Relaxed structures: NbSSe

The S and Se atoms of NbSSe were arranged in different patterns on the sites that they share. All patterns used one cell of 12 atoms with 8 of these sites, and the atoms and the lattice relaxed.

NbSSe (P-6m2), P-6m2 order with 35% unlike pairs, relaxed in PBE+D3(BJ) (GPAW):
{"group": "P-6m2", "cell": {"a": 3.358, "c": 23.639}, "sites": [["Nb", "1e", "2/3", "1/3", 0], ["Nb", "1f", "2/3", "1/3", 0.5], ["Nb", "2i", "2/3", "1/3", 0.2521], ["S", "2g", 0, 0, 0.0651], ["S", "2h", "1/3", "2/3", 0.3162], ["Se", "2g", 0, 0, 0.428], ["Se", "2h", "1/3", "2/3", 0.1792]]}

NbSSe (P-3m1), relaxed in PBE+D3(BJ) (GPAW):
{"group": "P-3m1", "cell": {"a": 3.357, "c": 23.638}, "sites": [["Nb", "2c", 0, 0, 0.1206], ["Nb", "2c", 0, 0, 0.3702], ["S", "2d", "1/3", "2/3", 0.8142], ["S", "2d", "1/3", "2/3", 0.9445], ["Se", "2d", "1/3", "2/3", 0.2982], ["Se", "2d", "1/3", "2/3", 0.4422]]}

NbSSe (P-6m2), P-6m2 order with 5% unlike pairs, relaxed in PBE+D3(BJ) (GPAW):
{"group": "P-6m2", "cell": {"a": 3.36, "c": 23.714}, "sites": [["Nb", "1e", "2/3", "1/3", 0], ["Nb", "1f", "2/3", "1/3", 0.5], ["Nb", "2i", "2/3", "1/3", 0.2386], ["S", "2g", 0, 0, 0.1749], ["S", "2h", "1/3", "2/3", 0.0649], ["Se", "2g", 0, 0, 0.3112], ["Se", "2h", "1/3", "2/3", 0.4283]]}
